Relaxed structures: TiCr2

In TiCr2, one Cr atom in 24 (6-fold site) was replaced by Si, Pd or Pt. All runs used one cell of 36 atoms, in which the atoms and the lattice relaxed.

TiCr2 (P63/mmc), relaxed in HSE12s:
{"group": "P6_3/mmc", "cell": {"a": 4.821, "c": 7.664}, "sites": [["Cr", "2a", 0, 0, 0], ["Cr", "6h", 0.1696, 0.3391, 0.25], ["Ti", "4f", "1/3", "2/3", 0.5594]]}

Si substituting for Cr (6-fold site) in TiCr2 (P63/mmc), 1 in 24, relaxed in r2SCAN:
{"group": "P-31m", "cell": {"a": 8.358, "c": 7.878}, "sites": [["Cr", "1b", 0, 0, 0.5], ["Cr", "2c", "1/3", "2/3", 0], ["Cr", "2d", "1/3", "2/3", 0.5], ["Cr", "6k", 0, 0.171, 0.2537], ["Cr", "12l", 0.1631, 0.4962, 0.2497], ["Si", "1a", 0, 0, 0], ["Ti", "6k", 0, 0.3331, 0.9396], ["Ti", "6k", 0, 0.3336, 0.5623]]}

Si substituting for Cr (6-fold site) in TiCr2 (P63/mmc), 1 in 24, relaxed in PBEsol:
{"group": "P-31m", "cell": {"a": 8.309, "c": 7.818}, "sites": [["Cr", "1b", 0, 0, 0.5], ["Cr", "2c", "1/3", "2/3", 0], ["Cr", "2d", "1/3", "2/3", 0.5], ["Cr", "6k", 0, 0.1713, 0.2538], ["Cr", "12l", 0.1632, 0.4963, 0.2496], ["Si", "1a", 0, 0, 0], ["Ti", "6k", 0, 0.333, 0.9396], ["Ti", "6k", 0, 0.3337, 0.5624]]}

Si substituting for Cr (6-fold site) in TiCr2 (P63/mmc), 1 in 24, relaxed in r2SCAN+rVV10:
{"group": "P-31m", "cell": {"a": 8.339, "c": 7.859}, "sites": [["Cr", "1b", 0, 0, 0.5], ["Cr", "2c", "1/3", "2/3", 0], ["Cr", "2d", "1/3", "2/3", 0.5], ["Cr", "6k", 0, 0.171, 0.2537], ["Cr", "12l", 0.1631, 0.4962, 0.2497], ["Si", "1a", 0, 0, 0], ["Ti", "6k", 0, 0.333, 0.9396], ["Ti", "6k", 0, 0.3337, 0.5623]]}

Si substituting for Cr (6-fold site) in TiCr2 (P63/mmc), 1 in 24, relaxed in HSE12s:
{"group": "P-31m", "cell": {"a": 8.279, "c": 7.803}, "sites": [["Cr", "1b", 0, 0, 0.5], ["Cr", "2c", "1/3", "2/3", 0], ["Cr", "2d", "1/3", "2/3", 0.5], ["Cr", "6k", 0, 0.1707, 0.254], ["Cr", "12l", 0.1632, 0.4964, 0.2497], ["Si", "1a", 0, 0, 0], ["Ti", "6k", 0, 0.3331, 0.9408], ["Ti", "6k", 0, 0.3337, 0.5618]]}

Si substituting for Cr (6-fold site) in TiCr2 (P63/mmc), 1 in 24, relaxed in HSE06:
{"group": "P-31m", "cell": {"a": 8.3, "c": 7.834}, "sites": [["Cr", "1b", 0, 0, 0.5], ["Cr", "2c", "1/3", "2/3", 0], ["Cr", "2d", "1/3", "2/3", 0.5], ["Cr", "6k", 0, 0.1709, 0.254], ["Cr", "12l", 0.163, 0.4962, 0.2497], ["Si", "1a", 0, 0, 0], ["Ti", "6k", 0, 0.3335, 0.9399], ["Ti", "6k", 0, 0.3338, 0.5621]]}

Pd substituting for Cr (6-fold site) in TiCr2 (P63/mmc), 1 in 24, relaxed in r2SCAN:
{"group": "P-31m", "cell": {"a": 8.335, "c": 7.988}, "sites": [["Cr", "1b", 0, 0, 0.5], ["Cr", "2c", "1/3", "2/3", 0], ["Cr", "2d", "1/3", "2/3", 0.5], ["Cr", "6k", 0, 0.1718, 0.2576], ["Cr", "12l", 0.1631, 0.4959, 0.251], ["Pd", "1a", 0, 0, 0], ["Ti", "6k", 0, 0.3342, 0.5617], ["Ti", "6k", 0, 0.3358, 0.9401]]}

Pd substituting for Cr (6-fold site) in TiCr2 (P63/mmc), 1 in 24, relaxed in PBEsol:
{"group": "P-31m", "cell": {"a": 8.289, "c": 7.924}, "sites": [["Cr", "1b", 0, 0, 0.5], ["Cr", "2c", "1/3", "2/3", 0], ["Cr", "2d", "1/3", "2/3", 0.5], ["Cr", "6k", 0, 0.172, 0.2578], ["Cr", "12l", 0.1633, 0.496, 0.2509], ["Pd", "1a", 0, 0, 0], ["Ti", "6k", 0, 0.3342, 0.5617], ["Ti", "6k", 0, 0.3355, 0.9403]]}

Pd substituting for Cr (6-fold site) in TiCr2 (P63/mmc), 1 in 24, relaxed in r2SCAN+rVV10:
{"group": "P-31m", "cell": {"a": 8.315, "c": 7.969}, "sites": [["Cr", "1b", 0, 0, 0.5], ["Cr", "2c", "1/3", "2/3", 0], ["Cr", "2d", "1/3", "2/3", 0.5], ["Cr", "6k", 0, 0.1718, 0.2575], ["Cr", "12l", 0.1631, 0.4959, 0.2509], ["Pd", "1a", 0, 0, 0], ["Ti", "6k", 0, 0.3342, 0.5617], ["Ti", "6k", 0, 0.3357, 0.9401]]}

Pd substituting for Cr (6-fold site) in TiCr2 (P63/mmc), 1 in 24, relaxed in HSE12s:
{"group": "P-31m", "cell": {"a": 8.256, "c": 7.909}, "sites": [["Cr", "1b", 0, 0, 0.5], ["Cr", "2c", "1/3", "2/3", 0], ["Cr", "2d", "1/3", "2/3", 0.5], ["Cr", "6k", 0, 0.1715, 0.2581], ["Cr", "12l", 0.1627, 0.4957, 0.2511], ["Pd", "1a", 0, 0, 0], ["Ti", "6k", 0, 0.3349, 0.5607], ["Ti", "6k", 0, 0.3364, 0.9415]]}

Pd substituting for Cr (6-fold site) in TiCr2 (P63/mmc), 1 in 24, relaxed in HSE06:
{"group": "P-31m", "cell": {"a": 8.27, "c": 7.955}, "sites": [["Cr", "1b", 0, 0, 0.5], ["Cr", "2c", "1/3", "2/3", 0], ["Cr", "2d", "1/3", "2/3", 0.5], ["Cr", "6k", 0, 0.1717, 0.2579], ["Cr", "12l", 0.1626, 0.4955, 0.2511], ["Pd", "1a", 0, 0, 0], ["Ti", "6k", 0, 0.3347, 0.5614], ["Ti", "6k", 0, 0.3365, 0.9407]]}

Pt substituting for Cr (6-fold site) in TiCr2 (P63/mmc), 1 in 24, relaxed in r2SCAN:
{"group": "P-31m", "cell": {"a": 8.338, "c": 7.991}, "sites": [["Cr", "1b", 0, 0, 0.5], ["Cr", "2c", "1/3", "2/3", 0], ["Cr", "2d", "1/3", "2/3", 0.5], ["Cr", "6k", 0, 0.1726, 0.2579], ["Cr", "12l", 0.1632, 0.4964, 0.251], ["Pt", "1a", 0, 0, 0], ["Ti", "6k", 0, 0.334, 0.5615], ["Ti", "6k", 0, 0.3349, 0.94]]}

Pt substituting for Cr (6-fold site) in TiCr2 (P63/mmc), 1 in 24, relaxed in PBEsol:
{"group": "P-31m", "cell": {"a": 8.292, "c": 7.927}, "sites": [["Cr", "1b", 0, 0, 0.5], ["Cr", "2c", "1/3", "2/3", 0], ["Cr", "2d", "1/3", "2/3", 0.5], ["Cr", "6k", 0, 0.1727, 0.2582], ["Cr", "12l", 0.1634, 0.4965, 0.251], ["Pt", "1a", 0, 0, 0], ["Ti", "6k", 0, 0.3341, 0.5615], ["Ti", "6k", 0, 0.3348, 0.9402]]}

Pt substituting for Cr (6-fold site) in TiCr2 (P63/mmc), 1 in 24, relaxed in r2SCAN+rVV10:
{"group": "P-31m", "cell": {"a": 8.318, "c": 7.972}, "sites": [["Cr", "1b", 0, 0, 0.5], ["Cr", "2c", "1/3", "2/3", 0], ["Cr", "2d", "1/3", "2/3", 0.5], ["Cr", "6k", 0, 0.1726, 0.2579], ["Cr", "12l", 0.1632, 0.4964, 0.251], ["Pt", "1a", 0, 0, 0], ["Ti", "6k", 0, 0.334, 0.5615], ["Ti", "6k", 0, 0.3349, 0.94]]}

Pt substituting for Cr (6-fold site) in TiCr2 (P63/mmc), 1 in 24, relaxed in HSE12s:
{"group": "P-31m", "cell": {"a": 8.261, "c": 7.907}, "sites": [["Cr", "1b", 0, 0, 0.5], ["Cr", "2c", "1/3", "2/3", 0], ["Cr", "2d", "1/3", "2/3", 0.5], ["Cr", "6k", 0, 0.1726, 0.2585], ["Cr", "12l", 0.163, 0.4963, 0.2511], ["Pt", "1a", 0, 0, 0], ["Ti", "6k", 0, 0.3347, 0.5605], ["Ti", "6k", 0, 0.3355, 0.9413]]}

Pt substituting for Cr (6-fold site) in TiCr2 (P63/mmc), 1 in 24, relaxed in HSE06:
{"group": "P-31m", "cell": {"a": 8.273, "c": 7.958}, "sites": [["Cr", "1b", 0, 0, 0.5], ["Cr", "2c", "1/3", "2/3", 0], ["Cr", "2d", "1/3", "2/3", 0.5], ["Cr", "6k", 0, 0.1727, 0.2582], ["Cr", "12l", 0.1628, 0.4961, 0.2512], ["Pt", "1a", 0, 0, 0], ["Ti", "6k", 0, 0.3344, 0.5613], ["Ti", "6k", 0, 0.3355, 0.9404]]}
